Crystal record: Pd4GeV (P-6m2)

Pd4GeV was modelled from Pt4GeSi (P-6m2; itself made from Co2Ge by substitution) by replacing Pt by Pd, then replacing Si by V.

How was it computed?
PBEsol: plane-wave DFT (VASP), gave the structure
MACE-MPA-0: machine-learned potential, relaxed for itself

Computing times, on virtual CPUs of a shared server
Method | k-points | One run
PBEsol (VASP) | 10×10×7 | 3.8 min on 1 CPU
MACE-MPA-0 | n/a | under 1 s on 1 CPU
One run is the wall time to compute the 6-atom cell from scratch, at fixed geometry with those k-points, plus any analysis of its bands, orbitals and charges, which differs between methods.

A machine-learned potential finds that this structure, once disturbed, distorts and gains at least 59 meV per atom. The density of states is a broadened average over interpolated bands, and can be 20% or more from the value at the Fermi level itself. Bulk Pd4GeV was computed with parallel spins. At its relaxed geometry under PBEsol, the lower of two antiparallel starts ends about 45 meV per magnetic atom higher, and no other order was tried.

Where are the atoms?
The crystal is hexagonal, P-6m2 (No. 187), with a = 4.314 Å, c = 5.383 Å. Its sites are V 1d (1/3, 2/3, 1/2); Ge 1a (0, 0, 0); Pd 1c (1/3, 2/3, 0), 2i (2/3, 1/3, 0.255), 1b (0, 0, 1/2).

What is known of its stability?
At 0 K, MACE-MPA-0 finds a vibration that is very soft or unstable.

What does the calculation predict?
Property | Method and value
Formation energy (eV/atom) | PBEsol gives −0.253, MACE-MPA-0 gives −0.262
Spin moment per atom (μB) | PBEsol gives 0.29
Volume per atom (Å³) | PBEsol gives 14.46, MACE-MPA-0 gives 15.15
Bulk modulus (GPa) | MACE-MPA-0 gives 151
Density of states at E_F (states/eV per atom) | PBEsol gives 0.97

It has no band gap in PBEsol, and the states at the Fermi level are mainly V d and Pd d.